Crystal record: CsYCr2O6 (P4/mmm)

This crystal was modelled from RbYV2O6 (P4/mmm; itself made from SrVO3 by substitution) by replacing V by Cr, then replacing Rb by Cs.

How was it computed?
We optimised the atoms and lattice with plane-wave PBE, keeping the symmetry. We then ran r2SCAN on the result. For comparison we relaxed it with the machine-learned potential PET-OMat-S.

Computing times, on virtual CPUs of a shared Intel Xeon (Granite Rapids) server
Method | k-points | One run
PBE | 8×8×4 | 2.4 min on 1 CPU
r2SCAN | 8×8×4 | 1.9 min on 2 CPUs
HSE06 | 4×4×2 | 2.5 min on 2 CPUs
PET-OMat-S | n/a | under 1 s on 1 CPU
One run is the wall time to compute the 10-atom cell from scratch, at fixed geometry with those k-points, plus any analysis of its bands, orbitals and charges, which differs between methods.

A machine-learned potential finds that this structure, once disturbed, distorts and gains at least 116 meV per atom. PBE often misses the gap of magnetic compounds like this one. Bulk CsYCr2O6 was computed with parallel spins. At its relaxed geometry under PBE, the lower of two antiparallel starts ends about 110 meV per magnetic atom higher, and no other order was tried.

Where are the atoms?
data_CsYCr2O6
_symmetry_space_group_name_H-M 'P4/mmm'
_symmetry_Int_Tables_number 123
_cell_length_a 3.964
_cell_length_b 3.964
_cell_length_c 7.468
_cell_angle_alpha 90
_cell_angle_beta 90
_cell_angle_gamma 90
loop_
_atom_site_label
_atom_site_fract_x
_atom_site_fract_y
_atom_site_fract_z
O1 0 0.5 0.2076
O2 0.5 0.5 0
O3 0.5 0.5 0.5
Cr1 0.5 0.5 0.2463
Cs1 0 0 0.5
Y1 0 0 0

What is known of its stability?
At 0 K, PET-OMat-S finds it unstable, with imaginary vibration at the zone centre (down to 131i cm⁻¹).

What does the calculation predict?
Property | Method and value
Formation energy (eV/atom) | PBE gives −2.075
Spin moment per atom (μB) | PBE gives 0.40, r2SCAN gives 0.40
Volume per atom (Å³) | PBE gives 11.73, PET-OMat-S gives 12.06
Bulk modulus (GPa) | PET-OMat-S gives 137

It has no band gap in PBE, and the states at the Fermi level are mainly Cr d and O p.